Crystal record: NbPF (Cmmm)

NbPF was built from NbNF (Cmmm; itself made from NbO2 by substitution) by replacing N by P.

GPAW relaxed the cell in PBEsol, with GPAW's PBE PAW data sets, plane waves to 850 eV, Gaussian smearing of 0.1 eV. A copy was also relaxed with the machine-learned potential PET-MAD-S 1.6.

Computing times, on virtual CPUs of a shared server
Method | k-points | One run
PBEsol (GPAW) | 7×7×12 | 3.4 min on 4 CPUs
PET-MAD-S 1.6 | n/a | under 1 s on 1 CPU
One run is the wall time to compute the 6-atom cell from scratch, at fixed geometry with those k-points, plus any analysis of its bands, orbitals and charges, which differs between methods.

The cell's proportions changed by 51% as it relaxed. A machine-learned potential finds that this structure, once disturbed, distorts and gains at least 9 meV per atom. The density of states is a broadened average over interpolated bands, and can be 20% or more from the value at the Fermi level itself. The formation energy's elemental references include orthorhombic P.

The crystal is orthorhombic, Cmmm (No. 65), with a = 7.658 Å, b = 9.202 Å, c = 2.693 Å. Its sites are P 4i (0, 0.271, 0); F 4h (0.218, 0, 1/2); Nb 2c (0, 1/2, 1/2), 2a (0, 0, 0).

Method | Formation energy (eV/atom) | Volume per atom (Å³) | Bulk modulus (GPa) | Density of states at E_F (states/eV per atom)
PBEsol | −1.169 | 15.81 | n/a | 0.54
PET-MAD-S 1.6 | −1.291 | 16.31 | 128 | n/a

It has no band gap in PBEsol, and the states at the Fermi level are mainly Nb d.

At 0 K, PET-MAD-S 1.6 finds it unstable, with imaginary vibration in a supercell of 12 atoms (down to 140i cm⁻¹).